Relaxed structures: CdSiP2

The amount of B in CdSiP2 was varied, by putting it in place of one Si atom in cells of 64, 40 and 16 atoms. In each cell the atoms and the lattice relaxed.

B substituting for Si in CdSiP2 (I-42d), 6.25% B, relaxed in r2SCAN:
{"group": "I-4", "cell": {"a": 11.362, "c": 20.797}, "sites": [["B", "2d", 0, 0.5, 0.75], ["Cd", "2a", 0, 0, 0], ["Cd", "2b", 0, 0, 0.5], ["Cd", "4f", 0, 0.5, 0.5003], ["Cd", "8g", 0.0003, 0.7511, 0.3753], ["Cd", "8g", 0.0029, 0.7457, 0.8724], ["Cd", "8g", 0.2449, 0.2549, 0.7478], ["P", "8g", 0.0914, 0.3874, 0.6933], ["P", "8g", 0.1022, 0.8743, 0.6878], ["P", "8g", 0.1032, 0.8754, 0.1878], ["P", "8g", 0.1035, 0.3743, 0.188], ["P", "8g", 0.1228, 0.1512, 0.5639], ["P", "8g", 0.1248, 0.6478, 0.0626], ["P", "8g", 0.1258, 0.1468, 0.0635], ["P", "8g", 0.126, 0.6473, 0.5627], ["Si", "2c", 0, 0.5, 0.25], ["Si", "4e", 0, 0, 0.25], ["Si", "8g", 0.0001, 0.7436, 0.6281], ["Si", "8g", 0.0002, 0.7503, 0.1255], ["Si", "8g", 0.2498, 0.7498, 0.9995]]}

B substituting for Si in CdSiP2 (I-42d), 6.25% B, relaxed in PBEsol:
{"group": "I-4", "cell": {"a": 11.256, "c": 20.835}, "sites": [["B", "2d", 0, 0.5, 0.75], ["Cd", "2a", 0, 0, 0], ["Cd", "2b", 0, 0, 0.5], ["Cd", "4f", 0, 0.5, 0.5004], ["Cd", "8g", 0.0004, 0.7512, 0.3754], ["Cd", "8g", 0.0031, 0.7458, 0.8723], ["Cd", "8g", 0.2448, 0.7448, 0.7522], ["P", "8g", 0.0924, 0.3882, 0.6937], ["P", "8g", 0.1041, 0.8742, 0.6877], ["P", "8g", 0.1051, 0.8752, 0.188], ["P", "8g", 0.1055, 0.3741, 0.1879], ["P", "8g", 0.1226, 0.1497, 0.5639], ["P", "8g", 0.1248, 0.646, 0.0625], ["P", "8g", 0.1258, 0.1449, 0.0635], ["P", "8g", 0.1262, 0.6454, 0.5628], ["Si", "2c", 0, 0.5, 0.25], ["Si", "4e", 0, 0, 0.2501], ["Si", "8g", 0.0001, 0.2568, 0.6282], ["Si", "8g", 0.0002, 0.7503, 0.1255], ["Si", "8g", 0.2499, 0.2501, 0.5005]]}

B substituting for Si in CdSiP2 (I-42d), 10% B, relaxed in r2SCAN:
{"group": "I-4", "cell": {"a": 12.682, "c": 10.348}, "sites": [["B", "2c", 0, 0.5, 0.25], ["Cd", "2b", 0, 0, 0.5], ["Cd", "2d", 0, 0.5, 0.75], ["Cd", "8g", 0.0959, 0.3013, 0.0062], ["Cd", "8g", 0.1018, 0.7936, 0.2491], ["P", "8g", 0.0348, 0.1413, 0.8749], ["P", "8g", 0.0419, 0.6677, 0.6231], ["P", "8g", 0.0539, 0.6193, 0.1381], ["P", "8g", 0.0676, 0.1596, 0.3734], ["P", "8g", 0.2282, 0.7395, 0.8795], ["Si", "2a", 0, 0, 0], ["Si", "8g", 0.0979, 0.305, 0.4934], ["Si", "8g", 0.0987, 0.7999, 0.7507]]}

B substituting for Si in CdSiP2 (I-42d), 10% B, relaxed in PBEsol:
{"group": "I-4", "cell": {"a": 12.564, "c": 10.365}, "sites": [["B", "2d", 0, 0.5, 0.75], ["Cd", "2b", 0, 0, 0.5], ["Cd", "2c", 0, 0.5, 0.25], ["Cd", "8g", 0.0958, 0.6988, 0.9935], ["Cd", "8g", 0.1019, 0.2066, 0.7507], ["P", "8g", 0.0367, 0.858, 0.125], ["P", "8g", 0.0427, 0.3337, 0.3771], ["P", "8g", 0.0527, 0.3801, 0.861], ["P", "8g", 0.0661, 0.8411, 0.6266], ["P", "8g", 0.2294, 0.26, 0.1204], ["Si", "2a", 0, 0, 0], ["Si", "8g", 0.098, 0.6946, 0.5071], ["Si", "8g", 0.0985, 0.2001, 0.2492]]}

B substituting for Si in CdSiP2 (I-42d), 25% B, relaxed in r2SCAN:
16
Lattice="2.8197 2.8135 -5.073 -2.8197 -2.8135 -5.073 -5.6466 5.6343 0" pbc="T T T"
P -1.67 1.438 -8.916
P -3.873 4.378 -8.755
B -2.825 5.632 -7.575
Cd -0.002 2.815 -7.505
P -1.414 -1.182 -6.363
P -4.229 1.185 -6.363
P -1.532 4.609 -6.411
P -4.118 6.656 -6.411
Si -5.708 0.082 -5.072
Cd -2.828 2.881 -5.066
Si -5.582 5.556 -5.072
Cd -2.823 8.384 -5.066
P -1.153 1.38 -3.843
P -4.597 4.074 -3.682
Cd -2.825 5.632 -2.651
Si -0.002 2.815 -2.567

B substituting for Si in CdSiP2 (I-42d), 25% B, relaxed in PBEsol:
16
Lattice="2.7927 2.7886 -5.0709 -2.7927 -2.7886 -5.0709 -5.5942 5.5861 0" pbc="T T T"
P -1.637 1.431 -8.913
P -3.851 4.351 -8.745
B -2.799 5.584 -7.572
Cd -0.002 2.791 -7.498
P -1.4 -1.192 -6.359
P -4.19 1.197 -6.359
P -1.525 4.558 -6.416
P -4.073 6.61 -6.416
Si -5.661 0.086 -5.069
Cd -2.796 2.857 -5.063
Si -5.523 5.505 -5.069
Cd -2.803 8.311 -5.063
P -1.16 1.362 -3.842
P -4.54 4.028 -3.674
Cd -2.799 5.584 -2.654
Si -0.002 2.791 -2.566
